Ta2CO (P-3m1)

Ta2CO was built from Ta2CN (P-3m1; itself made from TaN by substitution) by replacing N by O.

Method
We optimised the atoms and lattice with plane-wave PBEsol in our DFT code, keeping the symmetry. For comparison we relaxed it with the hybrid HSEsol+SOC (our DFT code).

Computing times, on virtual CPUs of a shared AMD EPYC server
Method | k-points | One run
PBEsol (our DFT code) | 14×14×3 | 18 s on 1 CPU
r2SCAN (our DFT code) | 14×14×3 | 36 s on 1 CPU
OFR2 (VASP) | 14×14×3 | not given
HSE06 (our DFT code) | 11×11×3 | 29 s on 4 CPUs
HSEsol+SOC (our DFT code) | 11×11×3 | 79 s on 12 CPUs
One run is the wall time to compute the 8-atom cell from scratch, at fixed geometry with those k-points, plus any analysis of its bands, orbitals and charges, which differs between methods.

The formation energy's elemental references include diamond-cubic C. The resistivity is only the part that phonons cause in a perfect, ordered crystal, by the Boltzmann equation with harmonic phonons and no thermal expansion. In tests, half of 74 compounds measured 1.1 to 2 times r2SCAN's value, or 1.2 to 2.1 times PBEsol's, in part from their defects. A quarter measured more, carbides often several times as much, and a few about a third less than was computed. Oxides are less sure: in IrO₂, both functionals give only about a quarter of a clean crystal's value. Spin-orbit coupling is left out, and can matter with Ta: in tests with Ta, W, Re, Ir and Pt, leaving it out put the resistivity 4 to 36% low. With a mean free path under about 3 nm a real metal's resistivity begins to saturate. That is left out, and may be why PBEsol puts titanium's and vanadium's about 25% high. Vanadium's is 60% high in r2SCAN, which makes its coupling too strong. The mean over directions is the inverse of the mean conductivity, and is near a polycrystal's value. HSEsol+SOC tends to make a metal's bands too wide and its moments too large, so a GGA is often nearer to measurement. HSEsol is HSE06's screened hybrid on PBEsol in place of PBE.

Structure
The crystal is trigonal (P-3m1). Its primitive cell in extended XYZ format, in Å:
8
Lattice="2.9189 0 0 -1.4595 2.5279 0 0 0 12.0479" pbc="T T T"
C 1.459 0.843 7.509
C 0 1.685 4.539
O 1.459 0.843 1.517
O 0 1.685 10.531
Ta 0 0 8.898
Ta 0 0 0
Ta 0 0 3.15
Ta 0 0 6.024

Properties
Property | PBEsol | HSEsol+SOC
Formation energy (eV/atom) | −0.933 | n/a
Volume per atom (Å³) | 11.11 | 10.97
Resistivity from phonons at 300 K (mean over directions), in μΩ cm | 49.9 | n/a
Bulk modulus (GPa) | 285 | n/a

It has no band gap in PBEsol, and the states at the Fermi level are mainly Ta d. It has none in HSE06 or HSEsol+SOC either. r2SCAN in our DFT code disagrees on the resistivity from phonons at 300 K (mean over directions), giving 68.0 μΩ cm.

Stability
At 0 K, PBEsol finds no imaginary vibration in a supercell of 400 atoms, though the machine-learned potential SevenNet-l3i5 finds it unstable, with imaginary vibration in a supercell of 32 atoms (down to 114i cm⁻¹).